Relaxed structures: TiPtSTe3

Biaxial strain was applied to a sheet of TiPtSTe3 in its plane. Positive strain is tensile. Only the atoms relaxed in the strained cells.

A sheet of TiPtSTe3, relaxed in PBEsol (VASP):
6
Lattice="3.6793 0 0 0 6.1832 0 0 0 16.3645" pbc="T T F"
S 1.84 1.103 6.463
Te 0 4.18 6.606
Ti 0 1.648 7.837
Pt 1.84 5.41 8.083
Te 1.84 3.077 9.455
Te 0 0.041 9.903

A sheet of TiPtSTe3, -1.5% biaxial strain in its plane, relaxed in PBEsol (VASP):
6
Lattice="3.6239 0 0 0 6.0902 0 0 0 16.3645" pbc="T T F"
S 1.812 1.093 6.438
Te 0 4.105 6.57
Ti 0 1.618 7.843
Pt 1.812 5.337 8.079
Te 1.812 3.031 9.483
Te 0 0.042 9.934

A sheet of TiPtSTe3, -0.75% biaxial strain in its plane, relaxed in PBEsol (VASP):
6
Lattice="3.6515 0 0 0 6.1366 0 0 0 16.3645" pbc="T T F"
S 1.826 1.098 6.45
Te 0 4.143 6.589
Ti 0 1.632 7.841
Pt 1.826 5.374 8.081
Te 1.826 3.052 9.468
Te 0 0.041 9.919

A sheet of TiPtSTe3, +0.75% biaxial strain in its plane, relaxed in PBEsol (VASP):
6
Lattice="3.7067 0 0 0 6.2293 0 0 0 16.3645" pbc="T T F"
S 1.853 1.108 6.476
Te 0 4.216 6.622
Ti 0 1.663 7.835
Pt 1.853 5.445 8.084
Te 1.853 3.101 9.442
Te 0 0.039 9.888

A sheet of TiPtSTe3, +1.5% biaxial strain in its plane, relaxed in PBEsol (VASP):
6
Lattice="3.7343 0 0 0 6.2757 0 0 0 16.3645" pbc="T T F"
S 1.867 1.114 6.49
Te 0 4.253 6.638
Ti 0 1.679 7.833
Pt 1.867 5.481 8.085
Te 1.867 3.127 9.429
Te 0 0.037 9.873
